Pb3CdTe4 (R-3m)

The starting structure is that of Pb3CdSe4 (R-3m), with Se replaced by Te.

The DFT code relaxed the cell in PBEsol, with the DFT code's soft PAW datasets, plane waves to 420 eV, Gaussian smearing of 0.02 eV. That geometry also served for r2SCAN. A copy was also relaxed with the machine-learned potential MACE-MPA-0.

Computing times, on virtual CPUs of a shared Intel Xeon (Granite Rapids) server
Method | k-points | One run
PBEsol | 6×6×6 | 47 s on 2 CPUs
r2SCAN | 6×6×6 | 2.1 min on 1 CPU
MACE-MPA-0 | n/a | under 1 s on 1 CPU
One run is the wall time to compute the 8-atom cell from scratch, at fixed geometry with those k-points, plus any analysis of its bands, orbitals and charges, which differs between methods.

Spin-orbit coupling is left out of the properties listed below, though the crystal holds Pb and Te.

The crystal is trigonal, R-3m (No. 166, hexagonal axes), with a = 4.481 Å, c = 43.718 Å. Its sites are Cd 3a (0, 0, 0); Te 6c (0, 0, 0.1235), 6c (0, 0, 0.3699); Pb 6c (0, 0, 0.2530), 3b (0, 0, 1/2). Cd has 6 Te at 3.04 Å.

Property | Method and value
Band gap (eV) | PBEsol gives 0.29, r2SCAN gives 0.50
Formation energy (eV/atom) | PBEsol gives −0.343, MACE-MPA-0 gives −0.400
Volume per atom (Å³) | PBEsol gives 31.68, MACE-MPA-0 gives 33.59
Bulk modulus (GPa) | MACE-MPA-0 gives 40
Harmonic-mean electron mass (m_e) | r2SCAN gives 0.140
Harmonic-mean hole mass (m_e) | r2SCAN gives 0.22

At 0 K, MACE-MPA-0 finds no imaginary vibration in a supercell of 32 atoms.